Relaxed structures: GaAl3N4

In GaAl3N4, every Ga atom was replaced by B, Sc or In. Each began in the structure of GaAl3N4, and the atoms and the lattice relaxed within its symmetry.

BAl3N4 (Cm), relaxed in r2SCAN (VASP):
{"group": "Cm", "cell": {"a": 9.583, "b": 5.954, "c": 7.038, "beta": 132.83}, "sites": [["Al", "2a", 0.07, 0.5, 0.1582], ["Al", "2a", 0.1715, 0.5, 0.8372], ["Al", "4b", 0.3334, 0.2447, 0.672], ["Al", "4b", 0.4107, 0.2525, 0.3267], ["B", "2a", 0.0812, 0, 0.1671], ["B", "2a", 0.1605, 0, 0.8422], ["N", "2a", 0.3647, 0, 0.1328], ["N", "2a", 0.4118, 0.5, 0.164], ["N", "2a", 0.4821, 0, 0.8376], ["N", "2a", 0.4948, 0.5, 0.8605], ["N", "4b", 0.1388, 0.2256, 0.6799], ["N", "4b", 0.2091, 0.2315, 0.3189]]}

BAl3N4 (Cm), relaxed in PBEsol (VASP):
{"group": "Cm", "cell": {"a": 9.592, "b": 5.961, "c": 7.04, "beta": 132.77}, "sites": [["Al", "2a", 0.07, 0.5, 0.1588], ["Al", "2a", 0.1719, 0.5, 0.8371], ["Al", "4b", 0.3335, 0.2449, 0.6723], ["Al", "4b", 0.4107, 0.2529, 0.3265], ["B", "2a", 0.0815, 0, 0.1663], ["B", "2a", 0.16, 0, 0.8418], ["N", "2a", 0.3632, 0, 0.1312], ["N", "2a", 0.413, 0.5, 0.1634], ["N", "2a", 0.4826, 0, 0.8379], ["N", "2a", 0.4962, 0.5, 0.8627], ["N", "4b", 0.1385, 0.2234, 0.6809], ["N", "4b", 0.2083, 0.2301, 0.318]]}

ScAl3N4 (Cm), relaxed in r2SCAN (VASP):
{"group": "Cm", "cell": {"a": 10.048, "b": 6.452, "c": 7.515, "beta": 131.93}, "sites": [["Al", "2a", 0.0876, 0.5, 0.1764], ["Al", "2a", 0.1714, 0, 0.827], ["Al", "4b", 0.3338, 0.2579, 0.6618], ["Al", "4b", 0.4216, 0.2511, 0.3367], ["N", "2a", 0.2873, 0.5, 0.1898], ["N", "2a", 0.2906, 0, 0.1629], ["N", "2a", 0.3535, 0.5, 0.8155], ["N", "2a", 0.3697, 0, 0.8311], ["N", "4b", 0.0188, 0.2311, 0.6547], ["N", "4b", 0.1132, 0.2631, 0.3443], ["Sc", "2a", 0.0848, 0, 0.1668], ["Sc", "2a", 0.1544, 0.5, 0.8299]]}

ScAl3N4 (Cm), relaxed in PBEsol (VASP):
{"group": "Cm", "cell": {"a": 10.016, "b": 6.46, "c": 7.507, "beta": 131.8}, "sites": [["Al", "2a", 0.3286, 0, 0.1724], ["Al", "2a", 0.4129, 0.5, 0.8245], ["Al", "4b", 0.079, 0.251, 0.6636], ["Al", "4b", 0.1663, 0.2573, 0.3377], ["N", "2a", 0.13, 0, 0.1687], ["N", "2a", 0.1462, 0.5, 0.1829], ["N", "2a", 0.2101, 0, 0.837], ["N", "2a", 0.2128, 0.5, 0.8118], ["N", "4b", 0.3864, 0.2622, 0.6565], ["N", "4b", 0.4801, 0.232, 0.3445], ["Sc", "2a", 0.3456, 0.5, 0.1701], ["Sc", "2a", 0.4158, 0, 0.8333]]}

InAl3N4 (Cm), relaxed in r2SCAN (VASP):
{"group": "Cm", "cell": {"a": 10.361, "b": 6.419, "c": 7.593, "beta": 132.82}, "sites": [["Al", "2a", 0.3451, 0.5, 0.1752], ["Al", "2a", 0.4096, 0.5, 0.8256], ["Al", "4b", 0.0855, 0.2478, 0.6631], ["Al", "4b", 0.1736, 0.2535, 0.3383], ["In", "2a", 0.3317, 0, 0.166], ["In", "2a", 0.4248, 0, 0.8306], ["N", "2a", 0.0325, 0, 0.17], ["N", "2a", 0.0484, 0.5, 0.1916], ["N", "2a", 0.0871, 0, 0.805], ["N", "2a", 0.1336, 0.5, 0.837], ["N", "4b", 0.2625, 0.2652, 0.6525], ["N", "4b", 0.3618, 0.2701, 0.3484]]}

InAl3N4 (Cm), relaxed in PBEsol (VASP):
{"group": "Cm", "cell": {"a": 10.372, "b": 6.423, "c": 7.6, "beta": 132.86}, "sites": [["Al", "2a", 0.3449, 0.5, 0.1748], ["Al", "2a", 0.4099, 0.5, 0.8265], ["Al", "4b", 0.0856, 0.2476, 0.6634], ["Al", "4b", 0.1733, 0.2528, 0.3379], ["In", "2a", 0.332, 0, 0.166], ["In", "2a", 0.4251, 0, 0.8305], ["N", "2a", 0.0322, 0, 0.1699], ["N", "2a", 0.0479, 0.5, 0.1907], ["N", "2a", 0.0873, 0, 0.8058], ["N", "2a", 0.1335, 0.5, 0.8369], ["N", "4b", 0.2629, 0.2647, 0.653], ["N", "4b", 0.3616, 0.2697, 0.3479]]}

InAl3N4 (Cm), held on the lattice of GaAl3N4, relaxed in r2SCAN (VASP):
{"group": "Cm", "cell": {"a": 10.082, "b": 6.25, "c": 7.394, "beta": 132.96}, "sites": [["Al", "2a", 0.3463, 0.5, 0.1762], ["Al", "2a", 0.4085, 0.5, 0.8266], ["Al", "4b", 0.0855, 0.2471, 0.6639], ["Al", "4b", 0.1732, 0.2523, 0.3378], ["In", "2a", 0.3312, 0, 0.165], ["In", "2a", 0.4264, 0, 0.8301], ["N", "2a", 0.0332, 0, 0.1703], ["N", "2a", 0.0485, 0.5, 0.1913], ["N", "2a", 0.0846, 0, 0.8039], ["N", "2a", 0.1365, 0.5, 0.8378], ["N", "4b", 0.262, 0.2645, 0.6524], ["N", "4b", 0.3614, 0.2705, 0.3481]]}

InAl3N4 (Cm), held on the lattice of GaAl3N4, relaxed in PBEsol (VASP):
{"group": "Cm", "cell": {"a": 10.087, "b": 6.257, "c": 7.402, "beta": 132.95}, "sites": [["Al", "2a", 0.3298, 0, 0.176], ["Al", "2a", 0.4187, 0.5, 0.8274], ["Al", "4b", 0.0787, 0.2532, 0.6642], ["Al", "4b", 0.1646, 0.2516, 0.3375], ["In", "2a", 0.3334, 0.5, 0.1648], ["In", "2a", 0.4033, 0, 0.83], ["N", "2a", 0.1372, 0, 0.1702], ["N", "2a", 0.1424, 0.5, 0.1905], ["N", "2a", 0.2011, 0, 0.8377], ["N", "2a", 0.2199, 0.5, 0.8047], ["N", "4b", 0.3903, 0.2639, 0.6528], ["N", "4b", 0.4863, 0.23, 0.3476]]}
